Computed properties of TaV5Nb (P-1)

TaV5Nb was modelled from Ta6Nb (R-3) by replacing 83.3% of the Ta by V in an ordered pattern.

How was it computed?
r2SCAN: meta-GGA DFT (our DFT code), gave the structure
HSE06: hybrid DFT (our DFT code), relaxed for itself
PBEsol: plane-wave DFT (our DFT code), relaxed for itself

Computing times, on virtual CPUs of a shared AMD EPYC server
Method | k-points | One run
r2SCAN (our DFT code) | 6×6×6 | 1.9 min on 2 CPUs
PBEsol (our DFT code) | 6×6×6 | 68 s on 2 CPUs
v2-sregTM (VASP) | 6×6×6 | not given
r2SCAN+SOC (our DFT code) | 6×6×6 | 2 min on 8 CPUs
HSE06 (our DFT code) | 6×6×6 | 2.1 min on 12 CPUs
One run is the wall time to compute the 14-atom cell from scratch, at fixed geometry with those k-points, plus any analysis of its bands, orbitals and charges, which differs between methods.

HSE06 tends to make a metal's bands too wide and its moments too large, so a GGA is often nearer to measurement. The density of states is a broadened average over interpolated bands, and can be 20% or more from the value at the Fermi level itself.

Where are the atoms?
data_TaV5Nb
_symmetry_space_group_name_H-M 'P-1'
_symmetry_Int_Tables_number 2
_cell_length_a 5.374
_cell_length_b 6.842
_cell_length_c 6.9
_cell_angle_alpha 113.33
_cell_angle_beta 104.68
_cell_angle_gamma 105.14
loop_
_atom_site_label
_atom_site_fract_x
_atom_site_fract_y
_atom_site_fract_z
Nb1 0 0 0
Nb2 0.5 0 0
Ta1 0.8629 0.1473 0.4381
V1 0.3702 0.1589 0.4405
V2 0.2288 0.3087 0.8669
V3 0.283 0.7033 0.1472
V4 0.0797 0.4309 0.2775
V5 0.576 0.4382 0.2916

What does the calculation predict?
Property | r2SCAN | HSE06 | PBEsol
Formation energy (eV/atom) | 0.052 | 0.034 | 0.050
Volume per atom (Å³) | 14.70 | 14.58 | 14.36
Density of states within 0.4 eV of E_F (states/eV per atom) | 1.46 | 0.91 | 1.49

It has no band gap in r2SCAN, and the states at the Fermi level are mainly V d. It has none in HSE06 either.

What is known of its stability?
At 0 K, the machine-learned potential PET-OMat-S finds no imaginary vibration in a supercell of 28 atoms. In r2SCAN it is unstable against its elements.